Relaxed structures: CsScMoWO8

In CsScMoWO8, every Sc atom was replaced by Y or In. Each began in the structure of CsScMoWO8, and the atoms and the lattice relaxed within its symmetry.

CsYMoWO8 (P3m1), held on the lattice of CsScMoWO8, relaxed in PBE:
{"group": "P3m1", "cell": {"a": 5.893, "c": 8.415}, "sites": [["Cs", "1a", 0, 0, 0.5013], ["Mo", "1b", "1/3", "2/3", 0.7596], ["O", "1b", "1/3", "2/3", 0.5534], ["O", "1c", "2/3", "1/3", 0.4484], ["O", "3d", 0.1686, 0.3372, 0.8301], ["O", "3d", 0.3351, 0.1676, 0.1692], ["W", "1c", "2/3", "1/3", 0.2399], ["Y", "1a", 0, 0, 0.9992]]}
